Relaxed structures: HfZrO4

One point defect at a time was put into HfZrO4: Hf vacancy; Li interstitial. The perfect cell has 24 atoms. Its lattice was held, and the atoms relaxed.

A neutral Hf vacancy in HfZrO4 (I41/a), 24-atom cell, relaxed in PBEsol (VASP):
23
Lattice="-2.5241 2.5241 -5.1535 2.5241 -2.5241 -5.1535 -5.0483 -5.0483 0" pbc="T T T"
Zr -2.472 -2.47 -10.302
O -1.164 -1.331 -9.094
O -3.762 -3.821 -8.999
O -3.763 -6.295 -6.468
O -1.285 -3.802 -6.468
O -3.753 -3.81 -6.449
O -1.196 -1.358 -6.376
O -6.237 -3.697 -6.335
O -3.859 -1.351 -6.335
Hf 2.488 -2.557 -5.15
Hf -2.488 -2.491 -5.15
Zr -0.052 -0.054 -5.149
O -3.697 -6.234 -3.973
O -1.352 -3.863 -3.973
O -1.36 -1.194 -3.94
O -6.289 -3.759 -3.828
O -3.81 -3.752 -3.846
O -3.808 -1.29 -3.828
Zr -2.524 -5.048 -2.594
Hf -5.048 -2.524 -2.584
Zr -2.524 0 -2.593
O -3.819 -3.763 -1.295
O -1.329 -1.166 -1.223

A neutral Li interstitial in HfZrO4 (I41/a), 24-atom cell, spin-polarized, relaxed in PBEsol (VASP):
25
Lattice="-2.5241 2.5241 -5.1535 2.5241 -2.5241 -5.1535 -5.0483 -5.0483 0" pbc="T T T"
Hf 0 0 -10.213
O -3.705 -3.83 -8.751
O -1.343 -1.218 -8.751
Li -2.524 -2.524 -7.838
Hf -2.661 -5.193 -7.602
Hf -2.387 0.145 -7.602
O -1.311 -3.748 -6.855
O -3.737 -1.3 -6.855
O -6.238 -3.741 -6.468
O 1.19 -1.308 -6.468
O -3.725 -3.858 -6.191
O -1.323 -1.191 -6.191
Hf -2.524 -2.524 -5.126
Zr 0 0 -5.099
O -1.391 -3.992 -4.277
O -3.657 -1.056 -4.277
O -3.72 -6.29 -3.967
O -1.328 1.242 -3.967
O -3.783 -3.562 -3.672
O -1.266 -1.487 -3.672
Zr -2.672 -4.971 -2.636
Zr -2.376 -0.077 -2.636
O -3.843 -3.794 -1.08
O -1.205 -1.254 -1.08
Zr -2.524 -2.524 -0.138
